Computed properties of GeTi2O6 (C2)

This crystal was modelled from GeSi2O6 (C2; itself made from SiO2 by substitution) by replacing Si by Ti.

The geometry is from PBE (our DFT code, 420 eV cutoff) under symmetry constraints. Single-point runs followed with the hybrid HSE06 (VASP). Values from the machine-learned potential MACE-MPA-0+D3(BJ) follow a separate relaxation.

Computing times, on virtual CPUs of a shared Intel Xeon (Granite Rapids) server
Method | k-points | One run
PBE (our DFT code) | 6×6×5 | 1.8 min on 1 CPU
r2SCAN (our DFT code) | 6×6×5 | 57 s on 1 CPU
HSE06 (VASP) | 3×3×3 | not given
MACE-MPA-0+D3(BJ) | n/a | under 1 s on 1 CPU
One run is the wall time to compute the 9-atom cell from scratch, at fixed geometry with those k-points, plus any analysis of its bands, orbitals and charges, which differs between methods.

The crystal is monoclinic (C2). Its primitive cell in fractional coordinates:
a, b, c = 5.538, 5.538, 6.098 Å; α, β, γ = 91.24°, 91.24°, 61.46°
O 0.4371 0.8284 0.1157
O 0.7349 0.4054 0.7931
O 0.8212 0.763 0.484
O 0.1716 0.5629 0.8843
O 0.237 0.1788 0.516
O 0.5946 0.2651 0.2069
Ti 0.5251 0.0074 0.3295
Ti 0.9926 0.4749 0.6705
Ge 0.486 0.514 0

Ti has 4 O at 1.81 to 1.82 Å; Ge has 4 O at 1.76 Å.

At 0 K, PBE finds no imaginary vibration at the zone centre.

Band gap (eV): PBE gives 3.74, HSE06 gives 5.32
Formation energy (eV/atom): PBE gives −2.541, MACE-MPA-0+D3(BJ) gives −2.678
Volume per atom (Å³): PBE gives 18.25, MACE-MPA-0+D3(BJ) gives 16.58
Bulk modulus (GPa): PBE gives 12, MACE-MPA-0+D3(BJ) gives 14
Shear modulus (GPa): PBE gives 15, MACE-MPA-0+D3(BJ) gives 16

In PBE the gap is nearly direct; the valence edge is mainly O p; the conduction edge is mainly Ti d. Local-orbital vdW-DF-cx in the program SIESTA has no result, as its relaxation didn't settle in 14 steps.